Relaxed structures: Co2NiAl

The amount of Cd in Co2NiAl was varied, by putting it in place of one Al atom in cells of 36 and 20 atoms. In each cell the atoms and the lattice relaxed.

Co2NiAl (I4/mmm), spin-polarized, relaxed in PBE (Quantum ESPRESSO):
{"group": "I4/mmm", "cell": {"a": 3.541, "c": 7.293}, "sites": [["Al", "2a", 0, 0, 0], ["Co", "4d", 0, 0.5, 0.25], ["Ni", "2b", 0, 0, 0.5]]}

Cd substituting for Al in Co2NiAl (I4/mmm), 11.1% Cd, spin-polarized, relaxed in PBE (Quantum ESPRESSO):
{"group": "I4/mmm", "cell": {"a": 10.652, "c": 7.377}, "sites": [["Al", "8h", 0.1658, 0.1658, 0.5], ["Al", "8i", 0, 0.3329, 0], ["Cd", "2a", 0, 0, 0], ["Co", "4d", 0, 0.5, 0.25], ["Co", "16k", 0.166, 0.334, 0.25], ["Co", "16n", 0, 0.1717, 0.2547], ["Ni", "2b", 0, 0, 0.5], ["Ni", "8h", 0.1721, 0.1721, 0], ["Ni", "8j", 0, 0.3358, 0.5]]}

Cd substituting for Al in Co2NiAl (I4/mmm), 20% Cd, spin-polarized, relaxed in PBE (Quantum ESPRESSO):
{"group": "I4/m", "cell": {"a": 7.952, "c": 7.455}, "sites": [["Al", "8h", 0.1035, 0.7011, 0.5], ["Cd", "2a", 0, 0, 0], ["Co", "4d", 0, 0.5, 0.25], ["Co", "16i", 0.1022, 0.2048, 0.2546], ["Ni", "2b", 0, 0, 0.5], ["Ni", "8h", 0.1003, 0.6897, 0]]}
